Relaxed structures: In2AsSb

In In2AsSb, every As atom was replaced by N or P. Each began in the structure of In2AsSb, and the atoms and the lattice relaxed within its symmetry.

In2NSb (R3m), unstable to distortion according to a learned potential, relaxed in PBEsol (VASP):
{"group": "R3m", "cell": {"a": 3.421, "c": 51.85}, "sites": [["In", "3a", 0, 0, 0.0567], ["In", "3a", 0, 0, 0.2799], ["In", "3a", 0, 0, 0.5559], ["In", "3a", 0, 0, 0.832], ["N", "3a", 0, 0, 0.2379], ["N", "3a", 0, 0, 0.5144], ["Sb", "3a", 0, 0, 0.7763], ["Sb", "3a", 0, 0, 0.9968]]}

In2PSb (R3m), held on the lattice of In2AsSb, relaxed in PBEsol (VASP):
{"group": "R3m", "cell": {"a": 4.464, "c": 43.669}, "sites": [["In", "3a", 0, 0, 0.1803], ["In", "3a", 0, 0, 0.4375], ["In", "3a", 0, 0, 0.6948], ["In", "3a", 0, 0, 0.9378], ["P", "3a", 0, 0, 0.4969], ["P", "3a", 0, 0, 0.7537], ["Sb", "3a", 0, 0, 0.0029], ["Sb", "3a", 0, 0, 0.2462]]}
